Relaxed structures from a DFT study of As on S's site in CdS (P63mc)

They can include metastable forms and reference structures, such as a clean host or a free molecule. Learned potentials proposed many of the starting structures, and made any amorphous part.

A periodic cell (AsCd24S23, charge +5), relaxed in DD-RSH-CAM:
48
Lattice="8.2872 0 -6.7361 -4.1436 7.1769 -6.7361 4.1436 7.1769 6.7361" pbc="T T T"
Cd 4.187 4.981 -10.064
Cd 0.338 7.238 -9.054
S 2.083 8.364 -7.676
S 4.198 4.858 -7.574
S 6.273 8.39 -7.546
Cd 4.168 9.559 -6.915
S 6.413 1.272 -6.817
Cd 6.273 5.992 -6.75
Cd 6.228 12.995 -6.785
Cd -2.056 5.997 -6.747
Cd 8.288 9.644 -6.724
Cd 2.28 6.108 -6.558
Cd 0.205 9.669 -6.613
As 6.544 1.393 -4.542
S 4.197 9.409 -4.369
S -2.075 6.12 -4.258
S 4.44 2.221 -4.244
S 6.283 5.965 -4.243
S 8.239 9.758 -4.167
S 6.182 13.527 -4.195
S 2.236 5.921 -4.095
S 0.194 9.661 -4.133
Cd 0.021 5.005 -3.414
Cd 6.268 8.356 -3.412
Cd 4.331 4.726 -3.293
Cd 8.405 5.296 -3.264
Cd 2.194 8.306 -3.281
Cd 3.922 11.556 -3.348
Cd 0.11 12.048 -3.334
Cd -1.586 8.282 -3.207
S 2.355 1.182 -1.007
S 8.29 4.798 -0.859
S 0.075 4.891 -0.881
S 6.252 8.392 -0.867
S 4.265 12.14 -0.908
Cd 0.251 2.48 -0.776
S 4.222 4.791 -0.81
S 0.052 12.017 -0.826
S 2.132 8.48 -0.738
Cd 8.22 9.68 -0.159
Cd 2.179 6.027 -0.1
Cd 4.244 9.669 -0.078
Cd 6.24 6.022 -0.017
S 2.223 6.043 2.477
S 6.371 6.007 2.529
S 4.185 9.762 2.516
Cd 2.054 8.5 2.638
Cd 6.086 8.386 3.154

A periodic cell (AsCd24S23, charge +4, net moment 1 μB), relaxed in DD-RSH-CAM:
48
Lattice="8.2872 0 -6.7361 -4.1436 7.1769 -6.7361 4.1436 7.1769 6.7361" pbc="T T T"
Cd 4.249 4.787 -10.088
Cd 1.938 7.892 -9.73
S 4.122 4.913 -7.579
S 6.23 8.377 -7.487
S 2.068 8.448 -7.427
Cd 6.234 5.967 -6.736
Cd 4.188 9.609 -6.719
Cd 6.239 13.114 -6.656
Cd 2.081 6.046 -6.607
Cd 8.241 9.636 -6.627
As 6.397 2.517 -5.144
S 4.292 2.508 -4.436
S 6.25 5.916 -4.225
S -2.069 6.029 -4.244
S 4.161 9.531 -4.208
S 0.071 9.608 -4.152
S 6.234 12.991 -4.167
S 2.13 6.06 -4.111
S 8.304 9.538 -4.059
Cd 0.032 4.925 -3.44
Cd 6.161 8.311 -3.412
Cd 4.158 4.884 -3.287
Cd 0.096 11.957 -3.263
Cd 8.388 5.311 -3.224
Cd 2.137 8.433 -3.231
Cd 4.192 11.812 -3.228
Cd -1.607 8.171 -3.143
Cd 0.151 2.39 -1.135
S 2.234 1.129 -0.97
S -0.003 4.823 -0.883
S 6.085 8.237 -0.864
S 4.157 4.762 -0.819
S 8.351 4.808 -0.834
S 0.006 12.001 -0.764
S 2.039 8.419 -0.674
S 4.219 11.955 -0.725
Cd 7.941 9.714 -0.431
S 10.361 8.558 -0.316
Cd 2.094 5.959 -0.092
Cd 6.238 5.87 0.031
Cd 4.156 9.579 0.042
Cd 2.113 13.134 -0.035
Cd 4.101 2.446 0.083
S 6.332 5.83 2.533
S 2.215 5.928 2.474
Cd 2.168 8.374 2.692
S 4.333 9.591 2.697
Cd 6.372 8.153 3.253

A periodic cell (AsCd24S23, charge +3), relaxed in DD-RSH-CAM:
48
Lattice="8.2872 0 -6.7361 -4.1436 7.1769 -6.7361 4.1436 7.1769 6.7361" pbc="T T T"
Cd 4.242 4.773 -10.1
Cd 2.333 8.09 -9.944
S 4.145 4.911 -7.598
S 6.228 8.328 -7.485
S 2.089 8.4 -7.537
Cd 6.269 5.885 -6.698
Cd 2.081 6.032 -6.676
Cd 0.018 9.592 -6.7
Cd 4.158 9.551 -6.716
Cd 8.236 9.603 -6.635
Cd 6.239 13.125 -6.564
As 6.355 2.654 -5.119
S 4.153 2.631 -4.502
S -2.061 6.009 -4.246
S 6.239 5.992 -4.189
S 2.102 6.098 -4.162
S 0.065 9.62 -4.174
S 4.144 9.566 -4.199
S 8.324 9.528 -4.071
S 6.229 12.989 -4.089
Cd 0.048 4.88 -3.477
Cd 6.154 8.374 -3.387
Cd 4.128 4.917 -3.319
Cd 0.072 11.968 -3.251
Cd 8.344 5.305 -3.168
Cd 2.127 8.446 -3.235
Cd 4.163 11.858 -3.214
Cd -1.586 8.151 -3.144
Cd 0.098 2.357 -1.082
S 2.214 1.13 -0.916
S 0.033 4.815 -0.924
S 6.097 8.239 -0.854
S 4.183 4.757 -0.832
S 8.363 4.779 -0.785
S -0.018 11.978 -0.75
S 2.047 8.398 -0.678
S 4.196 11.913 -0.701
Cd 7.973 9.712 -0.39
S 10.358 8.509 -0.257
Cd 2.114 5.938 -0.084
Cd 2.095 13.119 -0.04
Cd 6.252 5.875 0.059
Cd 4.163 9.543 0.092
S 2.17 5.908 2.489
S 6.296 5.879 2.569
S 4.358 9.542 2.73
Cd 2.183 8.353 2.783
Cd 6.557 8.212 3.307

A periodic cell (AsCd24S23, charge +2, net moment 1 μB), relaxed in DD-RSH-CAM:
48
Lattice="8.2872 0 -6.7361 -4.1436 7.1769 -6.7361 4.1436 7.1769 6.7361" pbc="T T T"
Cd 4.22 4.758 -10.054
Cd 1.901 7.84 -9.726
S 6.173 8.435 -7.602
S 4.178 4.814 -7.538
S 2.059 8.294 -7.363
Cd 6.225 6.055 -6.722
Cd 4.132 9.625 -6.718
Cd 2.079 5.846 -6.595
S 5.169 2.671 -4.405
As 7.417 2.773 -4.429
S 8.312 9.612 -4.257
S 6.244 12.984 -4.26
S -2.068 5.981 -4.248
S 6.264 6.234 -4.216
S 4.118 9.546 -4.195
S 0.052 9.599 -4.234
S 2.105 5.873 -4.095
Cd 2.091 8.309 -3.382
Cd 4.114 11.898 -3.374
Cd -0.033 4.756 -3.336
Cd 4.319 4.95 -3.348
Cd -1.697 8.192 -3.265
Cd 6.249 8.565 -3.286
Cd 8.237 5.034 -3.238
S 10.355 8.254 -1.084
S 4.172 4.824 -0.852
S 0.029 11.975 -0.875
S 4.159 11.981 -0.854
S 2.089 1.227 -0.819
S -0.068 4.758 -0.826
S 8.265 4.828 -0.763
S 2.033 8.343 -0.848
S 6.275 8.474 -0.759
Cd -0.098 2.296 -0.195
Cd 8.454 9.565 -0.168
Cd 2.029 5.932 -0.084
Cd 10.392 5.973 -0.066
Cd 4.097 9.575 -0.098
Cd 4.151 2.469 -0.025
Cd 6.202 6.068 -0.018
Cd -0.013 9.599 -0.042
Cd 2.087 13.147 -0.046
S 4.114 9.604 2.446
S 2.07 5.879 2.451
S 6.247 6 2.517
Cd 2.045 8.296 3.123
Cd 4.161 4.799 3.352
Cd 5.801 8.196 3.498

A periodic cell (AsCd24S23, charge +1, net moment 2 μB), relaxed in DD-RSH-CAM:
48
Lattice="8.2872 0 -6.7361 -4.1436 7.1769 -6.7361 4.1436 7.1769 6.7361" pbc="T T T"
Cd 1.865 8.293 -10.006
S 4.142 4.785 -7.576
S 6.197 8.378 -7.628
S 2.095 8.366 -7.533
Cd 6.197 5.987 -6.752
Cd 2.074 5.949 -6.724
Cd 4.16 9.592 -6.726
Cd 6.223 13.153 -6.743
S 4.138 2.439 -4.226
As 8.318 2.451 -4.193
S -2.032 5.878 -4.223
S 2.058 5.99 -4.193
S 6.162 6.065 -4.226
S 0.022 9.592 -4.217
S 4.135 9.594 -4.205
S 8.281 9.568 -4.218
S 6.241 13.17 -4.206
Cd 4.14 4.831 -3.367
Cd -1.898 8.215 -3.406
Cd 2.089 8.375 -3.363
Cd 6.203 8.432 -3.35
Cd 8.298 11.944 -3.366
Cd 4.144 11.971 -3.377
Cd 0.046 4.731 -3.348
Cd 8.195 4.954 -3.285
S 2.155 1.139 -0.877
S -0.003 4.755 -0.788
S 4.132 4.788 -0.839
S 8.271 4.812 -0.781
S 2.055 8.364 -0.832
S 6.205 8.374 -0.825
S 10.343 8.362 -0.846
S 4.164 11.945 -0.85
S -0.006 11.958 -0.829
Cd 0.057 2.302 -0.239
Cd 4.16 2.413 -0.01
Cd 2.073 5.983 0.006
Cd 6.18 5.99 0.009
Cd -0.012 9.568 -0.018
Cd 4.128 9.563 -0.012
Cd 8.271 9.573 -0.032
Cd 2.09 13.107 -0.023
S 2.05 5.959 2.544
S 6.214 5.972 2.536
S 4.148 9.539 2.532
Cd 2.058 8.366 3.333
Cd 6.225 8.357 3.317
Cd 4.139 4.801 3.379

A periodic cell (AsCd24S23, net moment 1 μB), relaxed in DD-RSH-CAM:
48
Lattice="8.2872 0 -6.7361 -4.1436 7.1769 -6.7361 4.1436 7.1769 6.7361" pbc="T T T"
Cd 2.07 8.308 -9.935
S 4.149 4.77 -7.58
S 6.217 8.363 -7.554
S 2.061 8.354 -7.44
Cd 2.077 5.929 -6.722
Cd 6.212 5.965 -6.735
Cd 4.158 9.591 -6.748
S -2.037 5.877 -4.254
S 4.238 2.383 -4.211
As 8.311 2.428 -4.241
S 2.105 5.974 -4.196
S 6.16 6.065 -4.208
S -0.049 9.554 -4.176
S 4.135 9.59 -4.206
S 8.306 9.565 -4.214
S 6.229 13.159 -4.194
Cd 0.052 4.749 -3.409
Cd 4.167 4.771 -3.361
Cd 8.211 4.887 -3.366
Cd 2.068 8.376 -3.396
Cd 6.214 8.436 -3.358
Cd 8.299 11.947 -3.382
Cd 4.144 11.97 -3.38
Cd -2.041 8.204 -3.344
S 2.127 1.161 -0.926
S -0.003 4.822 -0.89
S 2.074 8.375 -0.857
S 10.403 8.385 -0.856
S 4.131 4.772 -0.826
S 8.293 4.812 -0.817
S 6.236 8.374 -0.824
S 4.149 11.949 -0.847
S -0.015 11.957 -0.841
Cd 0.094 2.414 -0.112
Cd 4.108 2.389 0.026
Cd 2.058 5.987 -0.016
Cd 6.202 5.972 -0.014
Cd 10.365 6.007 -0.001
Cd 0.008 9.568 -0.015
Cd 4.146 9.557 -0.029
Cd 8.329 9.553 -0.017
Cd 2.067 13.148 -0.048
S 2.059 5.991 2.523
S 6.207 5.958 2.52
S 4.185 9.541 2.504
Cd 2.1 8.381 3.346
Cd 6.28 8.36 3.284
Cd 4.119 4.787 3.359

A periodic cell (AsCd24S23, charge -1), relaxed in DD-RSH-CAM:
48
Lattice="8.2872 0 -6.7361 -4.1436 7.1769 -6.7361 4.1436 7.1769 6.7361" pbc="T T T"
Cd 4.161 4.826 -10.112
Cd 6.214 8.37 -10.087
S 4.151 4.782 -7.571
S 6.231 8.342 -7.525
S 2.025 8.353 -7.54
Cd 4.124 9.552 -6.799
Cd 8.279 2.396 -6.736
Cd 2.068 5.966 -6.746
Cd 6.234 5.953 -6.703
Cd -0.04 9.546 -6.709
Cd 6.213 13.177 -6.705
S 4.112 2.384 -4.22
As 8.298 2.394 -4.2
S -2.038 5.963 -4.221
S 2.115 5.972 -4.209
S 6.228 6.011 -4.171
S 0.041 9.554 -4.177
S 4.151 9.565 -4.234
S 8.291 9.606 -4.205
S 6.191 13.134 -4.174
Cd 6.226 1.209 -3.371
Cd 0.031 4.792 -3.41
Cd 4.183 4.761 -3.374
Cd 2.109 8.363 -3.38
Cd 6.222 8.4 -3.385
Cd 4.124 11.939 -3.384
Cd 8.316 4.775 -3.348
S 2.066 1.184 -0.887
S -0.007 4.795 -0.894
S 10.343 8.36 -0.882
S 4.128 4.763 -0.831
S 8.286 4.806 -0.789
S 2.065 8.362 -0.839
S 6.207 8.367 -0.842
S -0.017 11.964 -0.836
S 4.13 11.953 -0.842
Cd 2.048 5.957 -0.006
Cd 6.197 5.971 -0.006
Cd -0.005 9.571 -0.006
Cd 4.135 9.562 -0.018
Cd 8.298 9.556 -0.014
Cd 2.057 13.172 -0.013
S 2.087 6.024 2.521
S 6.196 5.963 2.53
S 4.15 9.577 2.51
Cd 2.073 8.398 3.338
Cd 6.21 8.358 3.332
Cd 4.114 4.771 3.356

A periodic cell (AsCd24S23, net moment 1 μB), relaxed in DD-RSH-CAM:
48
Lattice="8.2872 0 -6.7361 -4.1436 7.1769 -6.7361 4.1436 7.1769 6.7361" pbc="T T T"
Cd 4.189 4.79 -10.106
Cd 6.23 8.247 -10.032
Cd 1.968 8.312 -9.987
S 4.154 4.782 -7.572
S 6.234 8.341 -7.504
S 2.065 8.379 -7.494
Cd 6.234 5.942 -6.706
Cd 2.082 5.956 -6.735
Cd -0.043 9.564 -6.707
Cd 4.174 9.58 -6.745
S 4.181 2.409 -4.23
As 8.353 2.424 -4.245
S -2.025 5.915 -4.245
S 2.096 5.985 -4.206
S 6.182 6.048 -4.181
S -0.037 9.55 -4.176
S 4.127 9.595 -4.203
S 8.291 9.587 -4.211
S 6.25 13.171 -4.199
Cd 0.044 4.753 -3.408
Cd 4.159 4.796 -3.357
Cd 2.064 8.379 -3.379
Cd 6.208 8.432 -3.372
Cd 4.149 11.979 -3.391
Cd 8.216 4.852 -3.299
S 2.087 1.187 -0.897
S -0.008 4.784 -0.887
S 10.334 8.352 -0.912
S 4.152 11.97 -0.855
S 4.129 4.77 -0.823
S 8.281 4.812 -0.765
S 2.07 8.361 -0.841
S 6.21 8.376 -0.835
S -0.004 11.96 -0.842
Cd -0.025 2.367 -0.097
Cd 2.043 5.962 -0.015
Cd 6.184 5.986 0.001
Cd 10.373 5.999 -0.009
Cd 0.012 9.573 -0.009
Cd 4.134 9.575 -0.038
Cd 8.298 9.556 -0.044
Cd 2.07 13.168 -0.04
S 2.045 5.956 2.521
S 6.204 5.973 2.534
S 4.163 9.546 2.494
Cd 2.075 8.361 3.297
Cd 6.24 8.371 3.316
Cd 4.123 4.778 3.357

A periodic cell (AsCd24S23, charge +1), relaxed in DD-RSH-CAM:
48
Lattice="8.2872 0 -6.7361 -4.1436 7.1769 -6.7361 4.1436 7.1769 6.7361" pbc="T T T"
Cd 4.106 4.884 -10.134
S 4.141 4.771 -7.613
S 2.156 8.398 -7.564
S 6.251 8.354 -7.524
Cd 2.082 5.975 -6.797
Cd 6.21 5.953 -6.754
Cd 6.245 13.14 -6.773
Cd 0.045 9.527 -6.692
Cd 4.217 9.547 -6.654
As 8.824 2.888 -4.312
S -2.126 6.035 -4.289
S 2.087 6.008 -4.269
S 4.163 2.442 -4.246
S 6.058 6.107 -4.218
S 0.22 9.424 -4.187
S 8.282 9.643 -4.219
S 6.209 13.303 -4.226
S 4.184 9.65 -4.126
Cd -0.021 4.884 -3.556
Cd 2.096 1.242 -3.374
Cd -0.066 11.766 -3.373
Cd 4.097 12.07 -3.416
Cd 6.113 1.265 -3.286
Cd 4.063 4.803 -3.348
Cd -1.892 8.358 -3.32
Cd 6.241 8.459 -3.324
Cd 2.244 8.302 -3.239
Cd 10.401 8.897 -3.244
Cd 7.686 4.803 -2.94
S -0.109 4.787 -1.043
S 2.123 1.227 -0.876
S 4.131 11.99 -0.871
S 4.136 4.738 -0.82
S 6.232 8.367 -0.808
S 10.396 8.366 -0.844
S -0.015 11.916 -0.85
S 2.112 8.22 -0.704
S 8.199 4.828 -0.548
Cd 0.038 2.457 -0.095
Cd 4.144 9.592 -0.09
Cd 2.041 13.193 -0.09
Cd 1.959 5.767 -0.037
Cd 0.055 9.523 -0.028
Cd 8.305 9.573 -0.042
Cd 6.072 6.037 0.14
S 1.7 4.93 2.403
S 4.206 9.617 2.452
S 6.055 6.009 2.64
